Relaxed structures: Ca3MgAg2

One point defect at a time was put into Ca3MgAg2: Mg vacancy; Ca vacancy (8-fold site). The perfect cell has 24 atoms. Its lattice was held, and the atoms relaxed.

A neutral Mg vacancy in Ca3MgAg2 (P4/mmm), 24-atom cell, relaxed in r2SCAN:
{"group": "I4/mmm", "cell": {"a": 7.368, "c": 24.011}, "sites": [["Ag", "4e", 0, 0, 0.1716], ["Ag", "4e", 0, 0, 0.3269], ["Ag", "8g", 0, 0.5, 0.1703], ["Ca", "8f", 0.25, 0.25, 0.25], ["Ca", "16m", 0.2497, 0.2497, 0.0958], ["Mg", "2a", 0, 0, 0], ["Mg", "4c", 0, 0.5, 0]]}

A neutral Mg vacancy in Ca3MgAg2 (P4/mmm), 24-atom cell, relaxed in PBEsol:
{"group": "I4/mmm", "cell": {"a": 7.297, "c": 23.595}, "sites": [["Ag", "4e", 0, 0, 0.1711], ["Ag", "4e", 0, 0, 0.3265], ["Ag", "8g", 0, 0.5, 0.1703], ["Ca", "8f", 0.25, 0.25, 0.25], ["Ca", "16m", 0.2496, 0.2496, 0.4043], ["Mg", "2a", 0, 0, 0], ["Mg", "4c", 0, 0.5, 0]]}

A neutral Ca vacancy (8-fold site) in Ca3MgAg2 (P4/mmm), 24-atom cell, relaxed in r2SCAN:
{"group": "I4mm", "cell": {"a": 7.368, "c": 24.011}, "sites": [["Ag", "8c", 0.2041, 0.2041, 0.9328], ["Ag", "8c", 0.2055, 0.2055, 0.5837], ["Ca", "2a", 0, 0, 0.05], ["Ca", "2a", 0, 0, 0.3598], ["Ca", "2a", 0, 0, 0.4955], ["Ca", "2a", 0, 0, 0.6761], ["Ca", "2a", 0, 0, 0.836], ["Ca", "4b", 0, 0.5, 0.0054], ["Ca", "4b", 0, 0.5, 0.157], ["Ca", "4b", 0, 0.5, 0.352], ["Mg", "8c", 0.2181, 0.2181, 0.2527]]}

A neutral Ca vacancy (8-fold site) in Ca3MgAg2 (P4/mmm), 24-atom cell, relaxed in PBEsol:
{"group": "I4mm", "cell": {"a": 7.297, "c": 23.595}, "sites": [["Ag", "8c", 0.2043, 0.2043, 0.9334], ["Ag", "8c", 0.2055, 0.2055, 0.5834], ["Ca", "2a", 0, 0, 0.0495], ["Ca", "2a", 0, 0, 0.359], ["Ca", "2a", 0, 0, 0.4945], ["Ca", "2a", 0, 0, 0.6759], ["Ca", "2a", 0, 0, 0.8368], ["Ca", "4b", 0, 0.5, 0.0058], ["Ca", "4b", 0, 0.5, 0.1567], ["Ca", "4b", 0, 0.5, 0.3528], ["Mg", "8c", 0.2191, 0.2191, 0.2523]]}
